Relaxed structures: TaAl3

In TaAl3, every Ta atom was replaced by Nb, Mo or W. Each began in the structure of TaAl3, and the atoms and the lattice relaxed within its symmetry.

TaAl3 (P4/mmm), relaxed in r2SCAN+SOC (our DFT code):
{"group": "P4/mmm", "cell": {"a": 2.783, "c": 8.474}, "sites": [["Al", "1a", 0, 0, 0], ["Al", "2h", 0.5, 0.5, 0.2523], ["Ta", "1b", 0, 0, 0.5]]}

NbAl3 (P4/mmm), relaxed in r2SCAN+SOC (our DFT code):
{"group": "P4/mmm", "cell": {"a": 2.786, "c": 8.481}, "sites": [["Al", "1a", 0, 0, 0], ["Al", "2h", 0.5, 0.5, 0.2508], ["Nb", "1b", 0, 0, 0.5]]}

MoAl3 (P4/mmm), unstable to distortion according to a learned potential, relaxed in LDA (GPAW):
{"group": "P4/mmm", "cell": {"a": 2.722, "c": 8.202}, "sites": [["Al", "1a", 0, 0, 0], ["Al", "2h", 0.5, 0.5, 0.2576], ["Mo", "1b", 0, 0, 0.5]]}

MoAl3 (P4/mmm), unstable to distortion according to a learned potential, relaxed in OFR2 (VASP):
{"group": "P4/mmm", "cell": {"a": 2.736, "c": 8.234}, "sites": [["Al", "1a", 0, 0, 0], ["Al", "2h", 0.5, 0.5, 0.2556], ["Mo", "1b", 0, 0, 0.5]]}

MoAl3 (P4/mmm), unstable to distortion according to a learned potential, relaxed in r2SCAN+SOC (our DFT code):
{"group": "P4/mmm", "cell": {"a": 2.743, "c": 8.255}, "sites": [["Al", "1a", 0, 0, 0], ["Al", "2h", 0.5, 0.5, 0.2548], ["Mo", "1b", 0, 0, 0.5]]}

MoAl3 (P4/mmm), unstable to distortion according to a learned potential, relaxed in HSE06 (our DFT code):
{"group": "P4/mmm", "cell": {"a": 2.747, "c": 8.275}, "sites": [["Al", "1a", 0, 0, 0], ["Al", "2h", 0.5, 0.5, 0.2584], ["Mo", "1b", 0, 0, 0.5]]}

WAl3 (P4/mmm), unstable to distortion according to a learned potential, relaxed in LDA (GPAW):
{"group": "P4/mmm", "cell": {"a": 2.724, "c": 8.21}, "sites": [["Al", "1a", 0, 0, 0], ["Al", "2h", 0.5, 0.5, 0.2562], ["W", "1b", 0, 0, 0.5]]}

WAl3 (P4/mmm), unstable to distortion according to a learned potential, relaxed in r2SCAN+SOC (our DFT code):
{"group": "P4/mmm", "cell": {"a": 2.748, "c": 8.239}, "sites": [["Al", "1a", 0, 0, 0], ["Al", "2h", 0.5, 0.5, 0.2545], ["W", "1b", 0, 0, 0.5]]}
